Relaxed structures: RuPtGeSi

Films of RuPtGeSi with (001) faces were cut to different thicknesses. Each has the bulk's composition, and bare surfaces. Indices refer to the conventional cell of the ordered crystal (P21). The in-plane lattice was held at the bulk's, and all atoms relaxed.

RuPtGeSi (P21), relaxed in r2SCAN (VASP):
{"group": "P2_1", "cell": {"a": 4.777, "b": 4.814, "c": 4.902, "beta": 92.67}, "sites": [["Ge", "2a", 0.336, 0.1593, 0.9302], ["Pt", "2a", 0.3383, 0.3438, 0.4306], ["Ru", "2a", 0.1543, 0.6593, 0.8865], ["Si", "2a", 0.1545, 0.8376, 0.4001]]}

The (001) surface of RuPtGeSi (P21), 4.9 Å film, relaxed in r2SCAN (VASP):
8
Lattice="4.7734 0 0 0 4.8118 0 0 0 17.2464" pbc="T T F"
Ge 1.369 1.768 6.596
Ru 0.74 4.18 7.04
Pt 3.136 2.964 7.946
Si 3.98 0.712 8.098
Si 1.04 3.118 9.148
Pt 1.884 0.558 9.3
Ru 4.279 1.774 10.207
Ge 3.651 4.174 10.65

The (001) surface of RuPtGeSi (P21), 4.9 Å film, relaxed in PBE (VASP):
8
Lattice="4.8097 0 0 0 4.8506 0 0 0 17.2464" pbc="T T F"
Ge 1.355 1.78 6.587
Ru 0.748 4.208 7.047
Pt 3.165 2.997 7.926
Si 3.992 0.715 8.079
Si 1.066 3.14 9.167
Pt 1.893 0.572 9.32
Ru 4.31 1.783 10.2
Ge 3.703 4.206 10.66

The (001) surface of RuPtGeSi (P21), 9.9 Å film, relaxed in r2SCAN (VASP):
16
Lattice="4.7734 0 0 0 4.8118 0 0 0 22.1837" pbc="T T F"
Ge 1.362 1.808 6.398
Ru 0.778 4.236 6.909
Pt 3.146 2.929 7.96
Si 4.079 0.752 8.059
Si 0.888 3.098 8.906
Pt 1.957 0.528 9.178
Ru 4.364 1.806 10.378
Ge 3.478 4.09 10.716
Ge 1.788 1.684 11.468
Ru 0.902 4.212 11.806
Pt 3.309 2.934 13.006
Si 4.378 0.693 13.278
Si 1.187 3.158 14.124
Pt 2.12 0.523 14.224
Ru 4.488 1.83 15.275
Ge 3.904 4.214 15.786

The (001) surface of RuPtGeSi (P21), 9.9 Å film, relaxed in PBE (VASP):
16
Lattice="4.8097 0 0 0 4.8506 0 0 0 22.1837" pbc="T T F"
Ge 1.35 1.807 6.385
Ru 0.767 4.248 6.904
Pt 3.17 2.959 7.959
Si 4.102 0.755 8.057
Si 0.896 3.133 8.931
Pt 1.95 0.562 9.157
Ru 4.383 1.811 10.396
Ge 3.494 4.128 10.704
Ge 1.812 1.702 11.48
Ru 0.923 4.236 11.788
Pt 3.356 2.987 13.027
Si 4.41 0.708 13.253
Si 1.204 3.18 14.127
Pt 2.136 0.534 14.225
Ru 4.539 1.823 15.28
Ge 3.956 4.232 15.799

The (001) surface of RuPtGeSi (P21), 14.8 Å film, relaxed in r2SCAN (VASP):
24
Lattice="4.7734 0 0 0 4.8118 0 0 0 27.1211" pbc="T T F"
Ge 1.407 1.821 6.284
Ru 0.81 4.255 6.769
Pt 3.161 2.934 7.82
Si 4.097 0.748 7.943
Si 0.903 3.114 8.772
Pt 1.981 0.499 9.071
Ru 4.388 1.819 10.214
Ge 3.501 4.094 10.631
Ge 1.807 1.705 11.318
Ru 0.886 4.267 11.753
Pt 3.312 2.859 12.899
Si 4.423 0.757 13.232
Si 1.089 3.163 13.889
Pt 2.2 0.453 14.222
Ru 4.626 1.861 15.368
Ge 3.706 4.11 15.803
Ge 2.012 1.688 16.491
Ru 1.124 4.225 16.907
Pt 3.531 2.905 18.05
Si 4.609 0.708 18.349
Si 1.415 3.154 19.178
Pt 2.352 0.528 19.301
Ru 4.702 1.849 20.352
Ge 4.106 4.227 20.837

The (001) surface of RuPtGeSi (P21), 14.8 Å film, relaxed in PBE (VASP):
24
Lattice="4.8097 0 0 0 4.8506 0 0 0 27.1211" pbc="T T F"
Ge 1.377 1.815 6.28
Ru 0.779 4.263 6.767
Pt 3.165 2.964 7.824
Si 4.104 0.75 7.946
Si 0.89 3.147 8.8
Pt 1.956 0.531 9.053
Ru 4.391 1.82 10.239
Ge 3.502 4.13 10.624
Ge 1.823 1.728 11.337
Ru 0.901 4.28 11.73
Pt 3.374 2.916 12.945
Si 4.449 0.759 13.216
Si 1.106 3.184 13.905
Pt 2.181 0.491 14.176
Ru 4.653 1.855 15.391
Ge 3.732 4.154 15.784
Ge 2.053 1.705 16.497
Ru 1.163 4.245 16.882
Pt 3.598 2.956 18.068
Si 4.664 0.721 18.321
Si 1.451 3.176 19.175
Pt 2.389 0.538 19.297
Ru 4.775 1.838 20.354
Ge 4.178 4.241 20.842
